Monoclinic V2TaNbS8 from first principles

V2TaNbS8 was modelled from V2TaNbO8 (C2/m; itself made from VNbO4 by substitution) by replacing O by S.

We optimised the atoms and lattice with plane-wave LDA in VASP, keeping the symmetry.

Computing times, on virtual CPUs of a shared server
Method | k-points | One run
LDA (VASP) | 5×5×6 | 3.9 min on 2 CPUs
r2SCAN (VASP) | 5×5×6 | 2.5 min on 8 CPUs
One run is the wall time to compute the 12-atom cell from scratch, at fixed geometry with those k-points, plus any analysis of its bands, orbitals and charges, which differs between methods.

The density of states is a broadened average over interpolated bands, and can be 20% or more from the value at the Fermi level itself. The formation energy's elemental references include the S8 molecule.

Method | Formation energy (eV/atom) | Volume per atom (Å³) | Density of states within 0.4 eV of E_F (states/eV per atom)
LDA | −1.027 | 16.91 | 0.67

It has no band gap in LDA. Local-orbital optB88-vdW in the program SIESTA disagrees on the volume per atom, giving 18.19 Å³.

{"space_group": "C2/m (No. 12)", "abc_angstrom": [10.563, 6.387, 6.016], "angles": [90, 90.37, 90], "sites": [["S", "4i", 0.3825, 0, 0.1485], ["S", "8j", 0.1398, 0.2504, 0.3336], ["S", "4i", 0.1176, 0, 0.8531], ["V", "4e", 0.25, 0.25, 0], ["Nb", "2c", 0, 0, 0.5], ["Ta", "2d", 0, 0.5, 0.5]]}